Relaxed structures: Ti2CoGa3

Films of Ti2CoGa3 with (10-10) faces were cut to different thicknesses. Each has the bulk's composition, and bare surfaces. Indices refer to the conventional cell of the ordered crystal (P63/mmc). The in-plane lattice was held at the bulk's, and all atoms relaxed.

Ti2CoGa3 (P63/mmc), spin-polarized, relaxed in PBEsol:
{"group": "P6_3/mmc", "cell": {"a": 5.007, "c": 7.768}, "sites": [["Co", "2a", 0, 0, 0], ["Ga", "6h", 0.1685, 0.3369, 0.75], ["Ti", "4f", "1/3", "2/3", 0.0611]]}

Ti2CoGa3 (P63/mmc), spin-polarized, relaxed in r2SCAN+rVV10:
{"group": "P6_3/mmc", "cell": {"a": 5.023, "c": 7.814}, "sites": [["Co", "2a", 0, 0, 0], ["Ga", "6h", 0.1686, 0.3373, 0.75], ["Ti", "4f", "1/3", "2/3", 0.0625]]}

The (10-10) surface of Ti2CoGa3 (P63/mmc), 4.3 Å film, spin-polarized, relaxed in r2SCAN:
12
Lattice="5.0404 0 0 0 7.8326 0 0 0 15.9218" pbc="T T F"
Ga 2.52 1.958 6.387
Ti 0 0.495 6.759
Ti 0 3.421 6.759
Ga 1.244 5.874 7.116
Ga 3.797 5.874 7.116
Co 2.52 0 7.961
Co 2.52 3.916 7.961
Ga 1.244 1.958 8.806
Ga 3.797 1.958 8.806
Ti 0 4.411 9.163
Ti 0 7.338 9.163
Ga 2.52 5.874 9.535

The (10-10) surface of Ti2CoGa3 (P63/mmc), 4.3 Å film, spin-polarized, relaxed in PBEsol:
12
Lattice="5.0068 0 0 0 7.7683 0 0 0 15.9218" pbc="T T F"
Ga 2.503 1.942 6.411
Ti 0 0.488 6.794
Ti 0 3.396 6.794
Ga 1.238 5.826 7.106
Ga 3.768 5.826 7.106
Co 2.503 0 7.961
Co 2.503 3.884 7.961
Ga 1.238 1.942 8.816
Ga 3.768 1.942 8.816
Ti 0 4.372 9.128
Ti 0 7.28 9.128
Ga 2.503 5.826 9.511

The (10-10) surface of Ti2CoGa3 (P63/mmc), 4.3 Å film, spin-polarized, relaxed in r2SCAN+rVV10:
12
Lattice="5.023 0 0 0 7.8128 0 0 0 15.9218" pbc="T T F"
Ga 2.511 1.953 6.387
Ti 0 0.495 6.757
Ti 0 3.411 6.757
Ga 1.24 5.86 7.116
Ga 3.783 5.86 7.116
Co 2.511 0 7.961
Co 2.511 3.906 7.961
Ga 1.24 1.953 8.806
Ga 3.783 1.953 8.806
Ti 0 4.402 9.165
Ti 0 7.318 9.165
Ga 2.511 5.86 9.535

The (10-10) surface of Ti2CoGa3 (P63/mmc), 8.7 Å film, spin-polarized, relaxed in r2SCAN:
24
Lattice="5.0404 0 0 0 7.8326 0 0 0 20.2579" pbc="T T F"
Ga 2.52 1.958 6.316
Ti 0 0.532 6.771
Ti 0 3.384 6.771
Ga 1.219 5.874 7.041
Ga 3.822 5.874 7.041
Co 2.52 3.954 7.868
Co 2.52 7.795 7.868
Ga 1.278 1.958 8.714
Ga 3.762 1.958 8.714
Ga 2.52 5.874 9.349
Ti 0 4.389 9.402
Ti 0 7.36 9.402
Ti 2.52 0.473 10.856
Ga 0 1.958 10.908
Ti 2.52 3.444 10.856
Ga 1.242 5.874 11.544
Ga 3.798 5.874 11.544
Co 0 0.037 12.39
Co 0 3.879 12.39
Ga 1.301 1.958 13.217
Ga 3.739 1.958 13.217
Ti 2.52 4.448 13.487
Ti 2.52 7.301 13.487
Ga 0 5.874 13.942

The (10-10) surface of Ti2CoGa3 (P63/mmc), 8.7 Å film, spin-polarized, relaxed in PBEsol:
24
Lattice="5.0068 0 0 0 7.7683 0 0 0 20.2579" pbc="T T F"
Ga 2.503 1.942 6.328
Ti 0 0.516 6.798
Ti 0 3.369 6.798
Ga 1.212 5.826 7.112
Ga 3.794 5.826 7.112
Co 2.503 3.914 7.87
Co 2.503 7.739 7.87
Ga 1.266 1.942 8.708
Ga 3.741 1.942 8.708
Ga 2.503 5.826 9.363
Ti 0 4.362 9.487
Ti 0 7.29 9.487
Ti 2.503 0.478 10.771
Ti 2.503 3.406 10.771
Ga 0 1.942 10.895
Ga 1.237 5.826 11.55
Ga 3.77 5.826 11.55
Co 0 0.029 12.388
Co 0 3.855 12.388
Ga 1.291 1.942 13.146
Ga 3.716 1.942 13.146
Ti 2.503 4.4 13.46
Ti 2.503 7.253 13.46
Ga 0 5.826 13.93

The (10-10) surface of Ti2CoGa3 (P63/mmc), 8.7 Å film, spin-polarized, relaxed in r2SCAN+rVV10:
24
Lattice="5.023 0 0 0 7.8128 0 0 0 20.2579" pbc="T T F"
Ga 2.511 1.953 6.323
Ti 0 0.529 6.774
Ti 0 3.377 6.774
Ga 1.215 5.86 7.053
Ga 3.808 5.86 7.053
Co 2.511 3.943 7.878
Co 2.511 7.776 7.878
Ga 1.273 1.953 8.716
Ga 3.75 1.953 8.716
Ti 0 4.378 9.407
Ga 2.511 5.86 9.354
Ti 0 7.341 9.407
Ti 2.511 0.471 10.851
Ga 0 1.953 10.904
Ti 2.511 3.435 10.851
Ga 1.238 5.86 11.542
Ga 3.785 5.86 11.542
Co 0 0.037 12.379
Co 0 3.87 12.379
Ga 1.296 1.953 13.205
Ga 3.727 1.953 13.205
Ti 2.511 4.436 13.484
Ti 2.511 7.283 13.484
Ga 0 5.86 13.935

The (10-10) surface of Ti2CoGa3 (P63/mmc), 13.0 Å film, spin-polarized, relaxed in r2SCAN:
36
Lattice="5.0404 0 0 0 7.8326 0 0 0 24.594" pbc="T T F"
Ga 2.52 1.958 6.307
Ti 0 0.528 6.775
Ti 0 3.388 6.775
Ga 1.222 5.874 7.038
Ga 3.819 5.874 7.038
Co 2.52 3.954 7.848
Co 2.52 7.795 7.848
Ga 1.289 1.958 8.703
Ga 3.752 1.958 8.703
Ga 2.52 5.874 9.344
Ti 0 4.392 9.418
Ti 0 7.357 9.418
Ga 0 1.958 10.843
Ti 2.52 0.48 10.873
Ti 2.52 3.436 10.873
Ga 1.282 5.874 11.543
Ga 3.759 5.874 11.543
Co 0 0 12.297
Co 0 3.916 12.297
Ga 1.282 1.958 13.051
Ga 3.759 1.958 13.051
Ti 2.52 4.397 13.721
Ti 2.52 7.352 13.721
Ga 0 5.874 13.751
Ti 0 0.476 15.176
Ga 2.52 1.958 15.25
Ti 0 3.441 15.176
Ga 1.289 5.874 15.891
Ga 3.752 5.874 15.891
Co 2.52 0.038 16.746
Co 2.52 3.879 16.746
Ga 1.222 1.958 17.556
Ga 3.819 1.958 17.556
Ti 0 4.445 17.819
Ti 0 7.304 17.819
Ga 2.52 5.874 18.287

The (10-10) surface of Ti2CoGa3 (P63/mmc), 13.0 Å film, spin-polarized, relaxed in PBEsol:
36
Lattice="5.0068 0 0 0 7.7683 0 0 0 24.594" pbc="T T F"
Ga 2.503 1.942 6.327
Ti 0 0.506 6.79
Ti 0 3.379 6.79
Ga 1.212 5.826 7.12
Ga 3.795 5.826 7.12
Co 2.503 3.912 7.878
Co 2.503 7.74 7.878
Ga 1.271 1.942 8.701
Ga 3.736 1.942 8.701
Ga 2.503 5.826 9.371
Ti 0 4.36 9.457
Ti 0 7.293 9.457
Ti 2.503 0.482 10.841
Ga 0 1.942 10.843
Ti 2.503 3.402 10.841
Ga 1.271 5.826 11.558
Ga 3.736 5.826 11.558
Co 0 0 12.297
Co 0 3.884 12.297
Ga 1.271 1.942 13.036
Ga 3.736 1.942 13.036
Ti 2.503 4.366 13.753
Ga 0 5.826 13.751
Ti 2.503 7.286 13.753
Ti 0 0.476 15.137
Ti 0 3.409 15.137
Ga 2.503 1.942 15.223
Ga 1.271 5.826 15.893
Ga 3.736 5.826 15.893
Co 2.503 0.028 16.716
Co 2.503 3.856 16.716
Ga 1.212 1.942 17.474
Ga 3.795 1.942 17.474
Ti 0 4.39 17.804
Ti 0 7.263 17.804
Ga 2.503 5.826 18.267

The (10-10) surface of Ti2CoGa3 (P63/mmc), 13.0 Å film, spin-polarized, relaxed in r2SCAN+rVV10:
36
Lattice="5.023 0 0 0 7.8128 0 0 0 24.594" pbc="T T F"
Ga 2.511 1.953 6.319
Ti 0 0.526 6.781
Ti 0 3.38 6.781
Ga 1.218 5.86 7.056
Ga 3.805 5.86 7.056
Co 2.511 3.943 7.867
Co 2.511 7.776 7.867
Ga 1.283 1.953 8.712
Ga 3.74 1.953 8.712
Ti 0 4.382 9.427
Ga 2.511 5.86 9.356
Ti 0 7.337 9.427
Ga 0 1.953 10.846
Ti 2.511 0.479 10.873
Ti 2.511 3.427 10.873
Ga 1.277 5.86 11.548
Ga 3.746 5.86 11.548
Co 0 0 12.297
Co 0 3.906 12.297
Ga 1.277 1.953 13.046
Ga 3.746 1.953 13.046
Ti 2.511 4.386 13.721
Ga 0 5.86 13.748
Ti 2.511 7.334 13.721
Ti 0 0.475 15.167
Ga 2.511 1.953 15.238
Ti 0 3.431 15.167
Ga 1.283 5.86 15.882
Ga 3.74 5.86 15.882
Co 2.511 0.037 16.727
Co 2.511 3.87 16.727
Ga 1.218 1.953 17.538
Ga 3.805 1.953 17.538
Ti 0 4.433 17.813
Ti 0 7.287 17.813
Ga 2.511 5.86 18.275
